Relaxed structures: SrLa2SnO6

In SrLa2SnO6, a fraction x of the La atoms was replaced by Sc. Every composition used one cell of 20 atoms with 4 of these sites, and the atoms and the lattice relaxed.

SrLa2SnO6 (R3), relaxed in HSE06 (VASP):
{"group": "R3", "cell": {"a": 5.959, "c": 15.377}, "sites": [["La", "3a", 0, 0, 0.004], ["La", "3a", 0, 0, 0.228], ["O", "9b", 0.0308, 0.7399, 0.5986], ["O", "9b", 0.077, 0.3347, 0.1117], ["Sn", "3a", 0, 0, 0.5121], ["Sr", "3a", 0, 0, 0.736]]}

SrLa2SnO6 (R3), relaxed in PBEsol (VASP):
{"group": "R3", "cell": {"a": 5.955, "c": 15.255}, "sites": [["La", "3a", 0, 0, 0.004], ["La", "3a", 0, 0, 0.2292], ["O", "9b", 0.0011, 0.4092, 0.7775], ["O", "9b", 0.0297, 0.7388, 0.5992], ["Sn", "3a", 0, 0, 0.5116], ["Sr", "3a", 0, 0, 0.7361]]}

SrLa2SnO6 (R3), relaxed in r2SCAN (VASP):
{"group": "R3", "cell": {"a": 5.986, "c": 15.28}, "sites": [["La", "3a", 0, 0, 0.7696], ["La", "3a", 0, 0, 0.9959], ["O", "9b", 0.0019, 0.4107, 0.2226], ["O", "9b", 0.0738, 0.6976, 0.0683], ["Sn", "3a", 0, 0, 0.4884], ["Sr", "3a", 0, 0, 0.2628]]}

Sr2La3ScSn2O12 (R3), relaxed in PBEsol (VASP):
{"group": "R3", "cell": {"a": 5.822, "c": 29.783}, "sites": [["La", "3a", 0, 0, 0.3733], ["La", "3a", 0, 0, 0.4953], ["La", "3a", 0, 0, 0.8898], ["O", "9b", 0.0039, 0.4155, 0.3664], ["O", "9b", 0.0045, 0.5737, 0.6206], ["O", "9b", 0.007, 0.5835, 0.1075], ["O", "9b", 0.0184, 0.4041, 0.8757], ["Sc", "3a", 0, 0, 0.9962], ["Sn", "3a", 0, 0, 0.2485], ["Sn", "3a", 0, 0, 0.7409], ["Sr", "3a", 0, 0, 0.1075], ["Sr", "3a", 0, 0, 0.6271]]}

Sr2La3ScSn2O12 (R3), relaxed in r2SCAN (VASP):
{"group": "R3", "cell": {"a": 5.85, "c": 29.817}, "sites": [["La", "3a", 0, 0, 0.3725], ["La", "3a", 0, 0, 0.4951], ["La", "3a", 0, 0, 0.8887], ["O", "9b", 0.0023, 0.5711, 0.6205], ["O", "9b", 0.003, 0.5806, 0.1079], ["O", "9b", 0.0055, 0.4176, 0.3665], ["O", "9b", 0.0205, 0.4064, 0.8757], ["Sc", "3a", 0, 0, 0.9961], ["Sn", "3a", 0, 0, 0.2485], ["Sn", "3a", 0, 0, 0.7408], ["Sr", "3a", 0, 0, 0.1089], ["Sr", "3a", 0, 0, 0.6266]]}

SrLaScSnO6 (R3), relaxed in HSE06 (VASP):
{"group": "R3", "cell": {"a": 5.754, "c": 13.948}, "sites": [["La", "3a", 0, 0, 0.2715], ["O", "9b", 0.0031, 0.5867, 0.2594], ["O", "9b", 0.1044, 0.3437, 0.0909], ["Sc", "3a", 0, 0, 0.013], ["Sn", "3a", 0, 0, 0.5116], ["Sr", "3a", 0, 0, 0.764]]}

SrLaScSnO6 (R3), relaxed in PBEsol (VASP):
{"group": "R3", "cell": {"a": 5.749, "c": 13.884}, "sites": [["La", "3a", 0, 0, 0.2712], ["O", "9b", 0.0011, 0.5871, 0.2597], ["O", "9b", 0.1019, 0.3427, 0.0905], ["Sc", "3a", 0, 0, 0.0132], ["Sn", "3a", 0, 0, 0.5118], ["Sr", "3a", 0, 0, 0.7642]]}

SrLaScSnO6 (R3), relaxed in r2SCAN (VASP):
{"group": "R3", "cell": {"a": 5.77, "c": 13.936}, "sites": [["La", "3a", 0, 0, 0.2674], ["O", "9b", 0.0036, 0.5863, 0.2601], ["O", "9b", 0.1031, 0.3408, 0.0923], ["Sc", "3a", 0, 0, 0.0127], ["Sn", "3a", 0, 0, 0.5113], ["Sr", "3a", 0, 0, 0.7623]]}

Sr2LaSc3Sn2O12 (R3), relaxed in PBEsol (VASP):
{"group": "R3", "cell": {"a": 5.634, "c": 28.386}, "sites": [["La", "3a", 0, 0, 0.3784], ["O", "9b", 0.0088, 0.4269, 0.3676], ["O", "9b", 0.0098, 0.3629, 0.8673], ["O", "9b", 0.0154, 0.5768, 0.6138], ["O", "9b", 0.0236, 0.5836, 0.1139], ["Sc", "3a", 0, 0, 0.4962], ["Sc", "3a", 0, 0, 0.8922], ["Sc", "3a", 0, 0, 0.9968], ["Sn", "3a", 0, 0, 0.2413], ["Sn", "3a", 0, 0, 0.747], ["Sr", "3a", 0, 0, 0.1236], ["Sr", "3a", 0, 0, 0.6261]]}

Sr2LaSc3Sn2O12 (R3), relaxed in r2SCAN (VASP):
{"group": "R3", "cell": {"a": 5.653, "c": 28.517}, "sites": [["La", "3a", 0, 0, 0.378], ["O", "9b", 0.0093, 0.429, 0.3677], ["O", "9b", 0.0102, 0.3652, 0.8677], ["O", "9b", 0.0133, 0.5742, 0.6138], ["O", "9b", 0.021, 0.5802, 0.1139], ["Sc", "3a", 0, 0, 0.4959], ["Sc", "3a", 0, 0, 0.8923], ["Sc", "3a", 0, 0, 0.9967], ["Sn", "3a", 0, 0, 0.2414], ["Sn", "3a", 0, 0, 0.7467], ["Sr", "3a", 0, 0, 0.1234], ["Sr", "3a", 0, 0, 0.6255]]}

SrSc2SnO6 (R3), relaxed in HSE06 (VASP):
{"group": "R3", "cell": {"a": 5.527, "c": 14.472}, "sites": [["O", "9b", 0.0116, 0.6427, 0.2671], ["O", "9b", 0.0225, 0.4396, 0.7767], ["Sc", "3a", 0, 0, 0.005], ["Sc", "3a", 0, 0, 0.2139], ["Sn", "3a", 0, 0, 0.5151], ["Sr", "3a", 0, 0, 0.7456]]}

SrSc2SnO6 (R3), relaxed in PBEsol (VASP):
{"group": "R3", "cell": {"a": 5.529, "c": 14.381}, "sites": [["O", "9b", 0.0338, 0.6894, 0.0658], ["O", "9b", 0.1067, 0.3581, 0.5573], ["Sc", "3a", 0, 0, 0.7852], ["Sc", "3a", 0, 0, 0.9952], ["Sn", "3a", 0, 0, 0.4854], ["Sr", "3a", 0, 0, 0.2541]]}

SrSc2SnO6 (R3), relaxed in r2SCAN (VASP):
{"group": "R3", "cell": {"a": 5.546, "c": 14.459}, "sites": [["O", "9b", 0.0115, 0.6425, 0.2671], ["O", "9b", 0.0226, 0.4402, 0.7763], ["Sc", "3a", 0, 0, 0.005], ["Sc", "3a", 0, 0, 0.2145], ["Sn", "3a", 0, 0, 0.5149], ["Sr", "3a", 0, 0, 0.7463]]}
